Computed properties of TiMn2Co6As6 (R-3)

TiMn2Co6As6 was built from TiCo2P2 (P-3m1) by replacing P by As, then replacing 66.7% of the Ti by Mn in an ordered pattern.

Method
Structure relaxed by r2SCAN in the program VASP. Relaxed separately: PBEsol (VASP) and the machine-learned potential SevenNet-l3i5.

Computing times, on virtual CPUs of a shared Intel Xeon server
Method | k-points | One run
r2SCAN (VASP) | 6×6×6 | not given
PBEsol (VASP) | 6×6×6 | not given
SevenNet-l3i5 | n/a | 1.3 s on 1 CPU
PBEsol+DMFT (w2dynamics) | 6×6×6 | 15 min on 16 CPUs
One run is the wall time to compute the 15-atom cell from scratch, at fixed geometry with those k-points, plus any analysis of its bands, orbitals and charges, which differs between methods. DMFT's k-points and times are for primitive cells, which can have fewer atoms, and one run covers its bands and all the iterations of its loop.

r2SCAN tends to overstate a metal's moments. The formation energy's elemental references include antiferromagnetic fcc Mn. Bulk TiMn2Co6As6 was computed with parallel spins. At its relaxed geometry under PBEsol, one antiparallel start ends within 15 meV per magnetic atom, so the true order is left open. That test may not hold for r2SCAN, which finds much larger moments.

Structure
data_TiMn2Co6As6
_symmetry_space_group_name_H-M 'R-3'
_symmetry_Int_Tables_number 148
_cell_length_a 6.603
_cell_length_b 6.603
_cell_length_c 17.589
_cell_angle_alpha 90
_cell_angle_beta 90
_cell_angle_gamma 120
loop_
_atom_site_label
_atom_site_fract_x
_atom_site_fract_y
_atom_site_fract_z
As1 0.0045 0.3276 0.0859
Mn1 0 0 0.3326
Ti1 0 0 0
Co1 0.0056 0.3284 0.2163

Stability
At 0 K, SevenNet-l3i5 finds a vibration that is very soft or unstable.

Properties
Property | Method and value
Formation energy (eV/atom) | r2SCAN gives −0.235, PBEsol gives −0.239, SevenNet-l3i5 gives −0.228
Spin moment per atom (μB) | r2SCAN gives 0.68, PBEsol gives 0.40
Volume per atom (Å³) | r2SCAN gives 14.76, PBEsol gives 13.88, SevenNet-l3i5 gives 14.65
Bulk modulus (GPa) | SevenNet-l3i5 gives 79

It has no band gap in r2SCAN, and the states at the Fermi level are mainly Co d. Dynamical mean-field theory (PBEsol+DMFT in w2dynamics; U = 7.3 eV and J = 0.88 eV on Co d; U = 6 eV and J = 0.76 eV on Mn d; U = 3.7 eV and J = 0.57 eV on Ti d; a static U of 2 eV on As p) describes the paramagnet at 600 K. Such results depend on U and J, and some true Mott insulators stay metals. The paramagnet is a bad metal, in which d electrons of Mn scatter too strongly to form quasiparticles, so it has no mass enhancement. It has unscreened d moments of up to 3.5 μB.